Relaxed structures: Ti4VGe3

Films of Ti4VGe3 with (101) faces were cut to different thicknesses. Each has the bulk's composition, and bare surfaces. Indices refer to the conventional cell of the ordered crystal (I4/mcm). The in-plane lattice was held at the bulk's, and all atoms relaxed.

The (101) surface of Ti4VGe3 (I4/mcm), 4.4 Å film, relaxed in r2SCAN:
16
Lattice="7.4394 -0.0038 0 -0.838 7.3921 0 0 0 16.7172" pbc="T T F"
Ge 7.004 0.284 6.844
Ti 5.507 5.267 6.834
Ge 3.234 1.448 7.089
Ti 1.159 6.568 7.114
Ge 0.295 4.14 7.388
Ti 5.584 2.553 7.547
V 2.991 3.925 7.548
Ti 3.935 7.048 8.315
Ti 0.997 1.832 8.402
V 1.941 4.955 9.169
Ti -0.652 6.327 9.17
Ge 4.637 4.74 9.329
Ge 2.536 0.039 9.628
Ti 3.773 2.312 9.603
Ge 6.205 1.199 9.873
Ti 6.865 3.609 9.883

The (101) surface of Ti4VGe3 (I4/mcm), 4.4 Å film, relaxed in PBEsol:
16
Lattice="7.3923 0 0 -0.8289 7.3457 0 0 0 16.7172" pbc="T T F"
Ge 6.956 0.314 6.868
Ti 5.459 5.244 6.859
Ge 3.205 1.444 7.125
Ti 1.135 6.529 7.106
Ge 0.294 4.111 7.371
Ti 5.536 2.561 7.583
V 2.961 3.938 7.569
Ti 3.92 6.989 8.288
Ti 0.986 1.838 8.429
V 1.944 4.889 9.149
Ti -0.631 6.266 9.134
Ge 4.612 4.716 9.346
Ge 2.53 0.037 9.592
Ti 3.77 2.298 9.611
Ge 6.171 1.167 9.849
Ti 6.839 3.583 9.859

The (101) surface of Ti4VGe3 (I4/mcm), 6.6 Å film, relaxed in r2SCAN:
24
Lattice="7.4394 -0.0038 0 -0.838 7.3921 0 0 0 18.929" pbc="T T F"
Ti 5.48 5.272 6.675
Ge 7.011 0.355 6.981
Ge 3.258 1.602 7.003
Ti 1.111 6.695 7.159
V 3.034 4.073 7.376
Ti 5.629 2.632 7.464
Ge 0.301 4.248 7.679
Ti 3.781 6.929 8.018
Ti 1.105 1.931 8.535
Ge 4.632 4.691 9.159
Ti -0.693 6.29 9.278
Ge 6.178 1.103 9.465
V 2.106 4.877 9.465
Ti 3.825 2.254 9.651
Ge 1.639 7.366 9.77
Ti 6.73 3.547 10.394
Ti 3.958 6.772 10.911
Ge 1.684 3.012 11.25
Ti 0.318 0.734 11.465
V 1.203 5.708 11.553
Ti 4.024 4.092 11.77
Ge 5.34 1.848 11.948
Ge 6.162 5.65 11.926
Ti 2.958 0.881 12.254

The (101) surface of Ti4VGe3 (I4/mcm), 6.6 Å film, relaxed in PBEsol:
24
Lattice="7.3923 0 0 -0.8289 7.3457 0 0 0 18.929" pbc="T T F"
Ti 5.418 5.24 6.709
Ge 6.973 0.368 6.997
Ge 3.226 1.594 7.032
Ti 1.112 6.637 7.179
V 2.993 4.046 7.445
Ti 5.577 2.634 7.488
Ge 0.282 4.221 7.695
Ti 3.774 6.903 8.033
Ti 1.093 1.926 8.553
Ge 4.621 4.679 9.183
Ti -0.678 6.266 9.268
Ge 6.146 1.108 9.465
V 2.088 4.839 9.465
Ti 3.816 2.25 9.661
Ge 1.645 7.338 9.746
Ti 6.697 3.524 10.376
Ti 3.95 6.746 10.896
Ge 1.676 2.975 11.234
Ti 0.334 0.713 11.441
V 1.198 5.65 11.484
Ti 3.984 4.071 11.75
Ge 5.318 1.846 11.932
Ge 6.127 5.606 11.897
Ti 2.942 0.848 12.22

The (101) surface of Ti4VGe3 (I4/mcm), 8.8 Å film, relaxed in r2SCAN:
32
Lattice="7.4394 -0.0038 0 -0.838 7.3921 0 0 0 21.1408" pbc="T T F"
Ti 5.498 5.241 6.712
Ge 6.988 0.298 6.964
Ge 3.246 1.555 6.976
Ti 1.111 6.657 7.182
V 2.999 4.031 7.346
Ti 5.604 2.59 7.424
Ge 0.311 4.203 7.603
Ti 3.734 6.904 8.062
Ti 1.099 1.861 8.495
Ge 4.569 4.671 9.165
Ti 6.706 6.265 9.301
Ge 6.174 1.087 9.424
V 2.074 4.813 9.391
Ti 3.741 2.221 9.628
Ge 1.614 7.295 9.888
Ti 6.735 3.566 10.17
Ti 3.968 6.801 10.97
Ge 1.649 3.076 11.253
Ti 0.36 0.758 11.513
Ge 5.366 1.888 11.717
V 1.19 5.558 11.75
Ti 3.996 4.102 11.839
Ge 6.133 5.696 11.976
Ti 3.002 1.118 12.646
Ti 6.969 3.463 13.079
Ge 2.953 6.168 13.538
Ti 5.936 0.385 13.716
V 0.264 6.34 13.795
Ti 2.152 3.714 13.959
Ge 0.855 1.424 14.164
Ge 4.553 2.677 14.177
Ti 5.205 5.126 14.429

The (101) surface of Ti4VGe3 (I4/mcm), 8.8 Å film, relaxed in PBEsol:
32
Lattice="7.3923 0 0 -0.8289 7.3457 0 0 0 21.1408" pbc="T T F"
Ti 5.438 5.208 6.763
Ge 6.941 0.314 6.991
Ge 3.212 1.544 7.007
Ti 1.105 6.603 7.236
V 2.958 4.003 7.402
Ti 5.548 2.595 7.457
Ge 0.293 4.173 7.636
Ti 3.722 6.875 8.085
Ti 1.089 1.858 8.526
Ge 4.537 4.656 9.197
Ti 6.67 6.236 9.302
Ge 6.136 1.085 9.428
V 2.045 4.786 9.404
Ti 3.727 2.214 9.636
Ge 1.611 7.267 9.894
Ti 6.692 3.541 10.172
Ti 3.948 6.768 10.969
Ge 1.637 3.041 11.246
Ti 0.35 0.749 11.505
Ge 5.333 1.877 11.713
V 1.203 5.522 11.737
Ti 3.97 4.072 11.839
Ge 6.103 5.652 11.944
Ti 2.987 1.104 12.615
Ti 6.919 3.433 13.056
Ge 2.955 6.135 13.505
Ti 5.922 0.367 13.684
V 0.29 6.305 13.738
Ti 2.142 3.706 13.905
Ge 0.865 1.419 14.134
Ge 4.528 2.649 14.149
Ti 5.202 5.1 14.378

The (101) surface of Ti4VGe3 (I4/mcm), 11.1 Å film, relaxed in r2SCAN:
40
Lattice="7.4394 -0.0038 0 -0.838 7.3921 0 0 0 23.3526" pbc="T T F"
Ti 5.515 5.263 6.691
Ge 7.012 0.328 6.953
Ge 3.269 1.589 6.951
Ti 1.127 6.692 7.18
V 3.015 4.055 7.322
Ti 5.63 2.622 7.419
Ge 0.328 4.232 7.599
Ti 3.754 6.933 8.033
Ti 1.128 1.895 8.494
Ge 4.583 4.687 9.138
Ti 6.715 6.271 9.301
Ge 6.21 1.105 9.403
V 2.085 4.826 9.395
Ti 3.765 2.225 9.609
Ge 1.622 7.308 9.87
Ti 6.743 3.61 10.199
Ti 4.006 6.795 10.924
Ge 1.644 3.094 11.252
Ti 0.337 0.764 11.534
Ge 5.376 1.886 11.676
V 1.217 5.561 11.676
Ti 3.988 4.145 11.819
Ge 6.157 5.706 12.101
Ti 2.968 1.079 12.429
Ti 6.936 3.438 13.153
Ge 2.908 6.16 13.483
Ti 5.894 0.323 13.743
Ge 4.506 2.627 13.95
V 0.389 6.341 13.957
Ti 2.143 3.712 14.052
Ge 0.808 1.416 14.214
Ti 5.023 5.058 14.858
Ti 3.133 0.845 15.319
Ge -0.004 4.529 15.753
Ti 6.079 2.221 15.934
V -0.481 7.179 16.031
Ti 2.351 5.598 16.173
Ge 3.645 3.337 16.4
Ge 4.479 7.151 16.402
Ti 1.276 2.407 16.662

The (101) surface of Ti4VGe3 (I4/mcm), 11.1 Å film, relaxed in PBEsol:
40
Lattice="7.3923 0 0 -0.8289 7.3457 0 0 0 23.3526" pbc="T T F"
Ti 5.456 5.232 6.754
Ge 6.966 0.344 6.987
Ge 3.229 1.575 6.991
Ti 1.119 6.637 7.241
V 2.971 4.02 7.394
Ti 5.568 2.628 7.455
Ge 0.309 4.203 7.644
Ti 3.74 6.908 8.069
Ti 1.116 1.893 8.533
Ge 4.551 4.673 9.178
Ti 6.674 6.249 9.316
Ge 6.168 1.113 9.414
V 2.057 4.809 9.419
Ti 3.743 2.225 9.629
Ge 1.614 7.283 9.886
Ti 6.704 3.594 10.212
Ti 3.983 6.767 10.931
Ge 1.634 3.077 11.267
Ti 0.336 0.762 11.526
Ge 5.348 1.883 11.676
V 1.218 5.534 11.676
Ti 3.967 4.122 11.827
Ge 6.122 5.672 12.086
Ti 2.962 1.074 12.421
Ti 6.896 3.422 13.14
Ge 2.912 6.124 13.466
Ti 5.868 0.326 13.724
Ge 4.491 2.612 13.938
V 0.403 6.286 13.934
Ti 2.146 3.69 14.036
Ge 0.818 1.404 14.174
Ti 5.004 5.024 14.819
Ti 3.129 0.849 15.284
Ge -0.002 4.481 15.709
Ti 6.064 2.185 15.898
V -0.483 7.107 15.958
Ti 2.325 5.559 16.112
Ge 3.637 3.318 16.365
Ge 4.451 7.089 16.362
Ti 1.271 2.366 16.598
